Relaxed structures: MoO2

Biaxial strain was applied to MoO2 in the (110) plane. Positive strain is tensile. The atoms and the rest of the lattice relaxed, so that the only stress is the imposed one.

MoO2 (P42/mnm), -1.5% biaxial strain in the (110) plane, spin-polarized, relaxed in r2SCAN:
{"group": "Cmmm", "cell": {"a": 6.456, "b": 6.603, "c": 3.141}, "sites": [["Mo", "2a", 0, 0, 0], ["Mo", "2c", 0, 0.5, 0.5], ["O", "4h", 0.1958, 0, 0.5], ["O", "4i", 0, 0.3037, 0]]}

MoO2 (P42/mnm), -1.5% biaxial strain in the (110) plane, spin-polarized, relaxed in PBEsol (doubtful):
{"group": "Cmmm", "cell": {"a": 6.434, "b": 6.648, "c": 3.111}, "sites": [["Mo", "2a", 0, 0, 0], ["Mo", "2c", 0, 0.5, 0.5], ["O", "4h", 0.1968, 0, 0.5], ["O", "4i", 0, 0.298, 0]]}

MoO2 (P42/mnm), -0.75% biaxial strain in the (110) plane, spin-polarized, relaxed in r2SCAN:
{"group": "Cmmm", "cell": {"a": 6.505, "b": 6.579, "c": 3.165}, "sites": [["Mo", "2a", 0, 0, 0], ["Mo", "2c", 0, 0.5, 0.5], ["O", "4h", 0.1955, 0, 0.5], ["O", "4i", 0, 0.3043, 0]]}

MoO2 (P42/mnm), -0.75% biaxial strain in the (110) plane, spin-polarized, relaxed in PBEsol:
{"group": "Cmmm", "cell": {"a": 6.483, "b": 6.557, "c": 3.134}, "sites": [["Mo", "2a", 0, 0, 0], ["Mo", "2c", 0, 0.5, 0.5], ["O", "4h", 0.1954, 0, 0.5], ["O", "4i", 0, 0.3043, 0]]}

MoO2 (P42/mnm), +0.75% biaxial strain in the (110) plane, spin-polarized, relaxed in r2SCAN:
{"group": "Cmmm", "cell": {"a": 6.53, "b": 6.603, "c": 3.213}, "sites": [["Mo", "2a", 0, 0, 0], ["Mo", "2c", 0, 0.5, 0.5], ["O", "4g", 0.1947, 0.5, 0], ["O", "4j", 0, 0.1948, 0.5]]}

MoO2 (P42/mnm), +0.75% biaxial strain in the (110) plane, spin-polarized, relaxed in PBEsol:
{"group": "Cmmm", "cell": {"a": 6.508, "b": 6.581, "c": 3.182}, "sites": [["Mo", "2a", 0, 0, 0], ["Mo", "2c", 0, 0.5, 0.5], ["O", "4g", 0.1945, 0.5, 0], ["O", "4j", 0, 0.1948, 0.5]]}

MoO2 (P42/mnm), +1.5% biaxial strain in the (110) plane, spin-polarized, relaxed in r2SCAN:
{"group": "Cmmm", "cell": {"a": 6.507, "b": 6.653, "c": 3.236}, "sites": [["Mo", "2a", 0, 0, 0], ["Mo", "2c", 0, 0.5, 0.5], ["O", "4g", 0.1942, 0.5, 0], ["O", "4j", 0, 0.1944, 0.5]]}

MoO2 (P42/mnm), +1.5% biaxial strain in the (110) plane, spin-polarized, relaxed in PBEsol:
{"group": "Cmmm", "cell": {"a": 6.486, "b": 6.63, "c": 3.206}, "sites": [["Mo", "2a", 0, 0, 0], ["Mo", "2c", 0, 0.5, 0.5], ["O", "4g", 0.1939, 0.5, 0], ["O", "4j", 0, 0.1944, 0.5]]}

MoO2 (P42/mnm), +1.5% biaxial strain in the (110) plane, other dimensions held, spin-polarized, relaxed in r2SCAN:
{"group": "Cmmm", "cell": {"a": 6.554, "b": 6.653, "c": 3.236}, "sites": [["Mo", "2a", 0, 0, 0], ["Mo", "2c", 0, 0.5, 0.5], ["O", "4g", 0.1945, 0.5, 0], ["O", "4j", 0, 0.1945, 0.5]]}

MoO2 (P42/mnm), +1.5% biaxial strain in the (110) plane, other dimensions held, spin-polarized, relaxed in PBEsol:
{"group": "Cmmm", "cell": {"a": 6.532, "b": 6.63, "c": 3.206}, "sites": [["Mo", "2a", 0, 0, 0], ["Mo", "2c", 0, 0.5, 0.5], ["O", "4g", 0.1942, 0.5, 0], ["O", "4j", 0, 0.1944, 0.5]]}
